Relaxed structures: FePd3

In FePd3, one Fe atom in 8 was replaced by Cd or Pt. All runs used one cell of 32 atoms, in which the atoms and the lattice relaxed.

Cd substituting for Fe in FePd3 (Pm-3m), 1 in 8, spin-polarized, relaxed in r2SCAN:
{"group": "Pm-3m", "cell": {"a": 7.752}, "sites": [["Cd", "1a", 0, 0, 0], ["Fe", "1b", 0.5, 0.5, 0.5], ["Fe", "3c", 0, 0.5, 0.5], ["Fe", "3d", 0, 0, 0.5], ["Pd", "12i", 0, 0.2556, 0.2556], ["Pd", "12j", 0.2515, 0.2515, 0.5]]}

Cd substituting for Fe in FePd3 (Pm-3m), 1 in 8, spin-polarized, relaxed in PBEsol:
{"group": "Pm-3m", "cell": {"a": 7.683}, "sites": [["Cd", "1a", 0, 0, 0], ["Fe", "1b", 0.5, 0.5, 0.5], ["Fe", "3c", 0, 0.5, 0.5], ["Fe", "3d", 0, 0, 0.5], ["Pd", "12i", 0, 0.2555, 0.2555], ["Pd", "12j", 0.2514, 0.2514, 0.5]]}

Pt substituting for Fe in FePd3 (Pm-3m), 1 in 8, spin-polarized, relaxed in r2SCAN:
{"group": "Pm-3m", "cell": {"a": 7.735}, "sites": [["Fe", "1b", 0.5, 0.5, 0.5], ["Fe", "3c", 0, 0.5, 0.5], ["Fe", "3d", 0, 0, 0.5], ["Pd", "12i", 0, 0.2534, 0.2534], ["Pd", "12j", 0.251, 0.251, 0.5], ["Pt", "1a", 0, 0, 0]]}

Pt substituting for Fe in FePd3 (Pm-3m), 1 in 8, spin-polarized, relaxed in PBEsol:
{"group": "Pm-3m", "cell": {"a": 7.669}, "sites": [["Fe", "1b", 0.5, 0.5, 0.5], ["Fe", "3c", 0, 0.5, 0.5], ["Fe", "3d", 0, 0, 0.5], ["Pd", "12i", 0, 0.2532, 0.2532], ["Pd", "12j", 0.2509, 0.2509, 0.5], ["Pt", "1a", 0, 0, 0]]}
